Relaxed structures: Ti2CrAg

The amount of Fe in Ti2CrAg was varied, by putting it in place of one Cr atom in cells of 32 and 16 atoms. In each cell the atoms and the lattice relaxed.

Ti2CrAg (P4/mmm), relaxed in r2SCAN (VASP):
{"group": "P4/mmm", "cell": {"a": 3.056, "c": 6.611}, "sites": [["Ag", "1d", 0.5, 0.5, 0.5], ["Cr", "1c", 0.5, 0.5, 0], ["Ti", "2g", 0, 0, 0.2121]]}

Ti2CrAg (P4/mmm), relaxed in SOGGA (VASP):
{"group": "P4/mmm", "cell": {"a": 3.016, "c": 6.554}, "sites": [["Ag", "1d", 0.5, 0.5, 0.5], ["Cr", "1c", 0.5, 0.5, 0], ["Ti", "2g", 0, 0, 0.2133]]}

Ti2CrAg (P4/mmm), relaxed in LDA (GPAW):
{"group": "P4/mmm", "cell": {"a": 2.983, "c": 6.528}, "sites": [["Ag", "1d", 0.5, 0.5, 0.5], ["Cr", "1c", 0.5, 0.5, 0], ["Ti", "2g", 0, 0, 0.2121]]}

Fe substituting for Cr in Ti2CrAg (P4/mmm), 12.5% Fe, relaxed in r2SCAN (VASP):
{"group": "I4/mmm", "cell": {"a": 8.578, "c": 13.386}, "sites": [["Ag", "4d", 0, 0.5, 0.25], ["Ag", "4e", 0, 0, 0.2541], ["Ag", "8f", 0.25, 0.25, 0.25], ["Cr", "2b", 0, 0, 0.5], ["Cr", "4c", 0, 0.5, 0], ["Cr", "8h", 0.248, 0.248, 0], ["Fe", "2a", 0, 0, 0], ["Ti", "16n", 0, 0.2478, 0.1053], ["Ti", "16n", 0, 0.2516, 0.395]]}

Fe substituting for Cr in Ti2CrAg (P4/mmm), 12.5% Fe, relaxed in PBEsol (VASP):
{"group": "I4/mmm", "cell": {"a": 8.453, "c": 13.415}, "sites": [["Ag", "4d", 0, 0.5, 0.25], ["Ag", "4e", 0, 0, 0.2546], ["Ag", "8f", 0.25, 0.25, 0.25], ["Cr", "2b", 0, 0, 0.5], ["Cr", "4c", 0, 0.5, 0], ["Cr", "8h", 0.2484, 0.2484, 0], ["Fe", "2a", 0, 0, 0], ["Ti", "16n", 0, 0.2472, 0.105], ["Ti", "16n", 0, 0.2519, 0.3954]]}

Fe substituting for Cr in Ti2CrAg (P4/mmm), 12.5% Fe, relaxed in SOGGA (VASP):
{"group": "I4/mmm", "cell": {"a": 8.451, "c": 13.321}, "sites": [["Ag", "4d", 0, 0.5, 0.25], ["Ag", "4e", 0, 0, 0.2545], ["Ag", "8f", 0.25, 0.25, 0.25], ["Cr", "2b", 0, 0, 0.5], ["Cr", "4c", 0, 0.5, 0], ["Cr", "8h", 0.2485, 0.2485, 0], ["Fe", "2a", 0, 0, 0], ["Ti", "16n", 0, 0.2472, 0.1057], ["Ti", "16n", 0, 0.2518, 0.3946]]}

Fe substituting for Cr in Ti2CrAg (P4/mmm), 25% Fe, relaxed in r2SCAN (VASP):
{"group": "I4/mmm", "cell": {"a": 6.007, "c": 13.626}, "sites": [["Ag", "4d", 0, 0.5, 0.25], ["Ag", "4e", 0, 0, 0.2535], ["Cr", "2b", 0, 0, 0.5], ["Cr", "4c", 0, 0.5, 0], ["Fe", "2a", 0, 0, 0], ["Ti", "16m", 0.2489, 0.2489, 0.104]]}

Fe substituting for Cr in Ti2CrAg (P4/mmm), 25% Fe, relaxed in PBEsol (VASP):
{"group": "I4/mmm", "cell": {"a": 5.924, "c": 13.621}, "sites": [["Ag", "4d", 0, 0.5, 0.25], ["Ag", "4e", 0, 0, 0.2466], ["Cr", "2a", 0, 0, 0], ["Cr", "4c", 0, 0.5, 0], ["Fe", "2b", 0, 0, 0.5], ["Ti", "16m", 0.2487, 0.2487, 0.396]]}

Fe substituting for Cr in Ti2CrAg (P4/mmm), 25% Fe, relaxed in SOGGA (VASP):
{"group": "I4/mmm", "cell": {"a": 5.919, "c": 13.543}, "sites": [["Ag", "4d", 0, 0.5, 0.25], ["Ag", "4e", 0, 0, 0.2535], ["Cr", "2b", 0, 0, 0.5], ["Cr", "4c", 0, 0.5, 0], ["Fe", "2a", 0, 0, 0], ["Ti", "16m", 0.2485, 0.2485, 0.1046]]}

Fe substituting for Cr in Ti2CrAg (P4/mmm), 25% Fe, relaxed in LDA (GPAW):
{"group": "I4/mmm", "cell": {"a": 5.862, "c": 13.45}, "sites": [["Ag", "4d", 0, 0.5, 0.25], ["Ag", "4e", 0, 0, 0.2467], ["Cr", "2a", 0, 0, 0], ["Cr", "4c", 0, 0.5, 0], ["Fe", "2b", 0, 0, 0.5], ["Ti", "16m", 0.2486, 0.2486, 0.3956]]}
